Crystal record: BaAu2SiTe3Se (Cm)

BaAu2SiTe3Se was modelled from BaAg2SiS3Se (Cm) by replacing S by Te, then replacing Ag by Au.

Our DFT code relaxed the cell in PBEsol, with our DFT code's soft PAW datasets, plane waves to 420 eV, Gaussian smearing of 0.1 eV. A copy was also relaxed with the hybrid HSE06 (our DFT code).

Computing times, on virtual CPUs of a shared AMD EPYC server
Method | k-points | One run
PBEsol (our DFT code) | 7×7×8 | 4.2 min on 1 CPU
HSE06 (our DFT code) | 7×7×8 | 1.8 min on 16 CPUs
One run is the wall time to compute the 8-atom cell from scratch, at fixed geometry with those k-points, plus any analysis of its bands, orbitals and charges, which differs between methods.

The cell's proportions changed by 27% as it relaxed. A machine-learned potential finds that this structure, once disturbed, distorts and gains at least 62 meV per atom. Spin-orbit coupling is left out of the properties listed below, though the crystal holds Te.

data_BaAu2SiTe3Se
_symmetry_space_group_name_H-M 'Cm'
_symmetry_Int_Tables_number 8
_cell_length_a 9.885
_cell_length_b 9.44
_cell_length_c 6.499
_cell_angle_alpha 90
_cell_angle_beta 130.97
_cell_angle_gamma 90
loop_
_atom_site_label
_atom_site_fract_x
_atom_site_fract_y
_atom_site_fract_z
Si1 0.5031 0 0.4921
Te1 0.1953 0 0.349
Te2 0.1763 0.2876 0.7841
Se1 0.4705 0 0.1089
Au1 0.0472 0.2327 0.0427
Ba1 0.8928 0 0.4454

Si has 1 Se at 2.29 and 3 Te at 2.51 to 2.53 Å.

Property | PBEsol | HSE06
Band gap (eV) | 0.32 | 0.88
Formation energy (eV/atom) | −0.487 | −0.614
Volume per atom (Å³) | 28.62 | 30.61
Harmonic-mean electron mass (m_e) | n/a | 0.115
Harmonic-mean hole mass (m_e) | n/a | 0.42
Highest TO phonon at Γ (cm⁻¹) | 376 | n/a

In PBEsol the gap is indirect. VdW-DF2 in the program VASP has no result, as it relaxes the crystal to another structure. r2SCAN in our DFT code has no result, as it relaxes the crystal to another structure.

At 0 K, PBEsol finds a vibration that is very soft or unstable.